Crystal record: Sm2Cu2In (Cmmm)

This crystal was derived from Sm2Ni2In (Cmmm) by replacing Ni by Cu.

How was it computed?
PBEsol: plane-wave DFT (VASP), gave the structure
MACE-MPA-0: machine-learned potential, relaxed for itself

Computing times, on virtual CPUs of a shared Intel Xeon server
Method | k-points | One run
PBEsol (VASP) | 10×10×10 | 14 min on 16 CPUs
MACE-MPA-0 | n/a | under 1 s on 1 CPU
One run is the wall time to compute the 5-atom cell from scratch, at fixed geometry with those k-points, plus any analysis of its bands, orbitals and charges, which differs between methods.

PBEsol: Without U the 4f levels lie too near the Fermi level. The density of states is a broadened average over interpolated bands, and can be 20% or more from the value at the Fermi level itself. The spins were started parallel, and another order may lie lower.

Where are the atoms?
{"space_group": "Cmmm (No. 65)", "abc_angstrom": [4.15, 14.179, 3.777], "angles": [90, 90, 90], "sites": [["Cu", "4j", 0, 0.2982, 0.5], ["In", "2c", 0, 0.5, 0.5], ["Sm", "4i", 0, 0.13, 0]]}

What does the calculation predict?
Property | Method and value
Formation energy (eV/atom) | PBEsol gives −0.292, MACE-MPA-0 gives −0.366
Spin moment per atom (μB) | PBEsol gives 2.37
Volume per atom (Å³) | PBEsol gives 22.22, MACE-MPA-0 gives 22.65
Bulk modulus (GPa) | MACE-MPA-0 gives 59
Density of states at E_F (states/eV per atom) | PBEsol gives 3.97

It has no band gap in PBEsol, and the states at the Fermi level are mainly Sm f.

What is known of its stability?
At 0 K, MACE-MPA-0 finds no imaginary vibration in a supercell of 80 atoms.